Monoclinic Mg3Zn3HfO8 from first principles

This crystal was derived from Mg6GeO8 (Fm-3m) by replacing 50% of the Mg by Zn in an ordered pattern, then replacing Ge by Hf.

The geometry is from r2SCAN (our DFT code, 500 eV cutoff) under symmetry constraints. Values from the hybrid HSE06 (VASP) and PBEsol (our DFT code) follow a separate relaxation.

Computing times, on virtual CPUs of a shared AMD EPYC server
Method | k-points | One run
r2SCAN (our DFT code) | 6×6×6 | 88 s on 1 CPU
PBEsol (our DFT code) | 6×6×6 | 73 s on 1 CPU
r2SCAN+D3(BJ) (our DFT code) | 6×6×6 | 49 s on 1 CPU
DD-RSH-CAM (VASP) | 3×3×3 | not given
HSE06 (VASP) | 3×3×3 | not given
One run is the wall time to compute the 15-atom cell from scratch, at fixed geometry with those k-points, plus any analysis of its bands, orbitals and charges, which differs between methods. One run of DD-RSH-CAM (VASP) leaves out the run for its permittivity. Semilocal runs correct the energies, forces and stresses of HSE06 (VASP) for a coarse k-mesh, and a single run's time leaves them out.

The HSE06 k-mesh is coarse, which can put its gap about 0.05 eV off.

Band gap (eV): r2SCAN gives 2.73, HSE06 gives 3.80, PBEsol gives 1.96
Formation energy (eV/atom): r2SCAN gives −2.441, HSE06 gives −2.357, PBEsol gives −2.253
Volume per atom (Å³): r2SCAN gives 10.58, HSE06 gives 10.61, PBEsol gives 10.56
Mean static permittivity: r2SCAN gives 17.6, PBEsol gives 19.0
Bulk modulus (GPa): PBEsol gives 140
Harmonic-mean electron mass (m_e): r2SCAN gives 0.294, HSE06 gives 0.296, PBEsol gives 0.266

In r2SCAN the gap is direct; the valence edge is mainly O p and Zn d; the conduction edge is mainly Zn s and O s. The hybrid DD-RSH-CAM in the program VASP disagrees on the band gap, giving 5.55 eV.

At 0 K, r2SCAN finds no imaginary vibration at the zone centre.

The crystal is monoclinic (C2/m). Its primitive cell in POSCAR format:
Mg3Zn3HfO8
1.0
0.0154 4.2951 4.2928
4.3194 0 4.3083
4.3039 4.2951 0.0155
O Zn Mg Hf
8 3 3 1
Direct
0.2491 0.2509 0.2491
0.7509 0.7491 0.7509
0.765 0.2417 0.235
0.235 0.7583 0.765
0.2395 0.7605 0.2395
0.7605 0.2395 0.7605
0.2383 0.2427 0.7617
0.7617 0.7573 0.2383
0.5 0 0
0.5 0 0.5
0 0.5 0.5
0 0.5 0
0.5 0.5 0
0 0 0.5
0 0 0